Relaxed structures: MgSnGe2Sb4

A uniaxial stress strained MgSnGe2Sb4 along [010]. Positive strain is tensile. Indices refer to the conventional cell of the ordered crystal (Cm). The atoms and the rest of the lattice relaxed, so that the only stress is the imposed one.

MgSnGe2Sb4 (Cm), relaxed in r2SCAN (VASP):
{"group": "Cm", "cell": {"a": 11.527, "b": 6.236, "c": 8.179, "beta": 133.61}, "sites": [["Ge", "2a", 0.4797, 0.5, 0.4425], ["Ge", "2a", 0.4841, 0, 0.0362], ["Mg", "2a", 0.4145, 0, 0.4354], ["Sb", "2a", 0.1731, 0.5, 0.9285], ["Sb", "2a", 0.1943, 0, 0.9386], ["Sb", "4b", 0.1781, 0.2461, 0.428], ["Sn", "2a", 0.3982, 0.5, 0.8628]]}

MgSnGe2Sb4 (Cm), relaxed in LDA (VASP):
{"group": "Cm", "cell": {"a": 11.35, "b": 6.113, "c": 8.054, "beta": 134.12}, "sites": [["Ge", "2a", 0.4693, 0.5, 0.4331], ["Ge", "2a", 0.4757, 0, 0.0228], ["Mg", "2a", 0.4222, 0, 0.4313], ["Sb", "2a", 0.1707, 0.5, 0.9298], ["Sb", "2a", 0.189, 0, 0.931], ["Sb", "4b", 0.1822, 0.2467, 0.4321], ["Sn", "2a", 0.4087, 0.5, 0.8877]]}

MgSnGe2Sb4 (Cm), relaxed in PBE (CP2K):
{"group": "Cm", "cell": {"a": 11.797, "b": 6.332, "c": 8.306, "beta": 134.17}, "sites": [["Ge", "2a", 0.4786, 0, 0.0254], ["Ge", "2a", 0.4808, 0.5, 0.4391], ["Mg", "2a", 0.4135, 0, 0.4356], ["Sb", "2a", 0.1734, 0.5, 0.931], ["Sb", "2a", 0.1922, 0, 0.9366], ["Sb", "4b", 0.1786, 0.2479, 0.4284], ["Sn", "2a", 0.4044, 0.5, 0.8754]]}

MgSnGe2Sb4 (Cm), -3% uniaxial strain along [010], relaxed in r2SCAN (VASP):
{"group": "Cm", "cell": {"a": 11.587, "b": 6.049, "c": 8.188, "beta": 133.46}, "sites": [["Ge", "2a", 0.481, 0.5, 0.4476], ["Ge", "2a", 0.4812, 0, 0.0303], ["Mg", "2a", 0.4168, 0, 0.4349], ["Sb", "2a", 0.1711, 0.5, 0.926], ["Sb", "2a", 0.1931, 0, 0.9372], ["Sb", "4b", 0.178, 0.2461, 0.4276], ["Sn", "2a", 0.4007, 0.5, 0.8687]]}

MgSnGe2Sb4 (Cm), -3% uniaxial strain along [010], relaxed in LDA (VASP):
{"group": "Cm", "cell": {"a": 11.402, "b": 5.93, "c": 8.103, "beta": 134.24}, "sites": [["Ge", "2a", 0.4639, 0.5, 0.4328], ["Ge", "2a", 0.4725, 0, 0.0159], ["Mg", "2a", 0.4254, 0, 0.4315], ["Sb", "2a", 0.1712, 0.5, 0.9299], ["Sb", "2a", 0.1888, 0, 0.931], ["Sb", "4b", 0.1834, 0.2459, 0.4328], ["Sn", "2a", 0.4115, 0.5, 0.8934]]}

MgSnGe2Sb4 (Cm), -3% uniaxial strain along [010], relaxed in PBE (CP2K):
{"group": "Cm", "cell": {"a": 11.851, "b": 6.142, "c": 8.328, "beta": 134.14}, "sites": [["Ge", "2a", 0.4765, 0, 0.02], ["Ge", "2a", 0.4794, 0.5, 0.4406], ["Mg", "2a", 0.4138, 0, 0.4353], ["Sb", "2a", 0.173, 0.5, 0.9297], ["Sb", "2a", 0.1923, 0, 0.9362], ["Sb", "4b", 0.1786, 0.2479, 0.4284], ["Sn", "2a", 0.4079, 0.5, 0.8815]]}

MgSnGe2Sb4 (Cm), -1.5% uniaxial strain along [010], relaxed in r2SCAN (VASP):
{"group": "Cm", "cell": {"a": 11.558, "b": 6.142, "c": 8.189, "beta": 133.59}, "sites": [["Ge", "2a", 0.4799, 0.5, 0.4441], ["Ge", "2a", 0.4825, 0, 0.0329], ["Mg", "2a", 0.4156, 0, 0.4353], ["Sb", "2a", 0.1726, 0.5, 0.9278], ["Sb", "2a", 0.1938, 0, 0.938], ["Sb", "4b", 0.178, 0.2462, 0.4279], ["Sn", "2a", 0.3997, 0.5, 0.8661]]}

MgSnGe2Sb4 (Cm), -1.5% uniaxial strain along [010], relaxed in LDA (VASP):
{"group": "Cm", "cell": {"a": 11.376, "b": 6.021, "c": 8.072, "beta": 134.17}, "sites": [["Ge", "2a", 0.4672, 0.5, 0.4327], ["Ge", "2a", 0.474, 0, 0.0197], ["Mg", "2a", 0.4239, 0, 0.4313], ["Sb", "2a", 0.1708, 0.5, 0.9299], ["Sb", "2a", 0.1886, 0, 0.9308], ["Sb", "4b", 0.1827, 0.2465, 0.4323], ["Sn", "2a", 0.4102, 0.5, 0.891]]}

MgSnGe2Sb4 (Cm), -1.5% uniaxial strain along [010], relaxed in PBE (CP2K):
{"group": "Cm", "cell": {"a": 11.815, "b": 6.237, "c": 8.317, "beta": 134.16}, "sites": [["Ge", "2a", 0.477, 0, 0.0231], ["Ge", "2a", 0.4796, 0.5, 0.4392], ["Mg", "2a", 0.4161, 0, 0.4351], ["Sb", "2a", 0.1726, 0.5, 0.9307], ["Sb", "2a", 0.1911, 0, 0.9359], ["Sb", "4b", 0.179, 0.2477, 0.4286], ["Sn", "2a", 0.4055, 0.5, 0.8788]]}

MgSnGe2Sb4 (Cm), +1.5% uniaxial strain along [010], relaxed in r2SCAN (VASP):
{"group": "Cm", "cell": {"a": 11.476, "b": 6.329, "c": 8.159, "beta": 133.56}, "sites": [["Ge", "2a", 0.4802, 0.5, 0.4412], ["Ge", "2a", 0.4861, 0, 0.0412], ["Mg", "2a", 0.4135, 0, 0.4353], ["Sb", "2a", 0.1729, 0.5, 0.9288], ["Sb", "2a", 0.1944, 0, 0.9389], ["Sb", "4b", 0.1786, 0.2457, 0.4282], ["Sn", "2a", 0.3957, 0.5, 0.8583]]}

MgSnGe2Sb4 (Cm), +1.5% uniaxial strain along [010], relaxed in LDA (VASP):
{"group": "Cm", "cell": {"a": 11.318, "b": 6.205, "c": 8.032, "beta": 134.05}, "sites": [["Ge", "2a", 0.4703, 0.5, 0.433], ["Ge", "2a", 0.4777, 0, 0.027], ["Mg", "2a", 0.421, 0, 0.431], ["Sb", "2a", 0.1703, 0.5, 0.9293], ["Sb", "2a", 0.1892, 0, 0.9309], ["Sb", "4b", 0.1823, 0.2464, 0.4323], ["Sn", "2a", 0.4069, 0.5, 0.8841]]}

MgSnGe2Sb4 (Cm), +1.5% uniaxial strain along [010], relaxed in PBE (CP2K):
{"group": "Cm", "cell": {"a": 11.767, "b": 6.427, "c": 8.294, "beta": 134.19}, "sites": [["Ge", "2a", 0.4808, 0, 0.0298], ["Ge", "2a", 0.4816, 0.5, 0.4384], ["Mg", "2a", 0.4112, 0, 0.4353], ["Sb", "2a", 0.1736, 0.5, 0.9312], ["Sb", "2a", 0.1926, 0, 0.9371], ["Sb", "4b", 0.179, 0.2478, 0.4286], ["Sn", "2a", 0.4023, 0.5, 0.871]]}

MgSnGe2Sb4 (Cm), +3% uniaxial strain along [010], relaxed in r2SCAN (VASP):
{"group": "Cm", "cell": {"a": 11.408, "b": 6.423, "c": 8.118, "beta": 133.42}, "sites": [["Ge", "2a", 0.4809, 0.5, 0.4407], ["Ge", "2a", 0.4887, 0, 0.0473], ["Mg", "2a", 0.4125, 0, 0.4347], ["Sb", "2a", 0.172, 0.5, 0.9282], ["Sb", "2a", 0.1942, 0, 0.9383], ["Sb", "4b", 0.1794, 0.2451, 0.4286], ["Sn", "2a", 0.393, 0.5, 0.8536]]}

MgSnGe2Sb4 (Cm), +3% uniaxial strain along [010], relaxed in LDA (VASP):
{"group": "Cm", "cell": {"a": 11.264, "b": 6.296, "c": 7.998, "beta": 133.93}, "sites": [["Ge", "2a", 0.4713, 0.5, 0.4325], ["Ge", "2a", 0.4802, 0, 0.0334], ["Mg", "2a", 0.4205, 0, 0.4306], ["Sb", "2a", 0.1692, 0.5, 0.9288], ["Sb", "2a", 0.1888, 0, 0.9304], ["Sb", "4b", 0.1831, 0.2455, 0.4327], ["Sn", "2a", 0.4038, 0.5, 0.8789]]}

MgSnGe2Sb4 (Cm), +3% uniaxial strain along [010], relaxed in PBE (CP2K):
{"group": "Cm", "cell": {"a": 11.698, "b": 6.522, "c": 8.263, "beta": 134.06}, "sites": [["Ge", "2a", 0.4819, 0.5, 0.4379], ["Ge", "2a", 0.4835, 0, 0.0362], ["Mg", "2a", 0.4108, 0, 0.4348], ["Sb", "2a", 0.1731, 0.5, 0.931], ["Sb", "2a", 0.1925, 0, 0.9366], ["Sb", "4b", 0.1794, 0.2468, 0.4289], ["Sn", "2a", 0.3993, 0.5, 0.8657]]}

MgSnGe2Sb4 (Cm), +3% uniaxial strain along [010], other dimensions held, relaxed in r2SCAN (VASP):
{"group": "Cm", "cell": {"a": 11.525, "b": 6.423, "c": 8.181, "beta": 133.62}, "sites": [["Ge", "2a", 0.4837, 0.5, 0.442], ["Ge", "2a", 0.4884, 0, 0.0457], ["Mg", "2a", 0.41, 0, 0.4354], ["Sb", "2a", 0.1728, 0.5, 0.9284], ["Sb", "2a", 0.1949, 0, 0.9393], ["Sb", "4b", 0.1785, 0.2456, 0.4279], ["Sn", "2a", 0.3933, 0.5, 0.8534]]}

MgSnGe2Sb4 (Cm), +3% uniaxial strain along [010], other dimensions held, relaxed in LDA (VASP):
{"group": "Cm", "cell": {"a": 11.353, "b": 6.296, "c": 8.053, "beta": 134.12}, "sites": [["Ge", "2a", 0.4735, 0.5, 0.4338], ["Ge", "2a", 0.4795, 0, 0.031], ["Mg", "2a", 0.4193, 0, 0.432], ["Sb", "2a", 0.1709, 0.5, 0.9306], ["Sb", "2a", 0.1896, 0, 0.932], ["Sb", "4b", 0.1817, 0.246, 0.4314], ["Sn", "2a", 0.4037, 0.5, 0.8778]]}

MgSnGe2Sb4 (Cm), +3% uniaxial strain along [010], other dimensions held, relaxed in PBE (CP2K):
{"group": "Cm", "cell": {"a": 11.797, "b": 6.522, "c": 8.306, "beta": 134.17}, "sites": [["Ge", "2a", 0.4819, 0, 0.0348], ["Ge", "2a", 0.4841, 0.5, 0.4388], ["Mg", "2a", 0.4132, 0, 0.4356], ["Sb", "2a", 0.1728, 0.5, 0.9321], ["Sb", "2a", 0.1912, 0, 0.9366], ["Sb", "4b", 0.1793, 0.2467, 0.4282], ["Sn", "2a", 0.3983, 0.5, 0.8657]]}
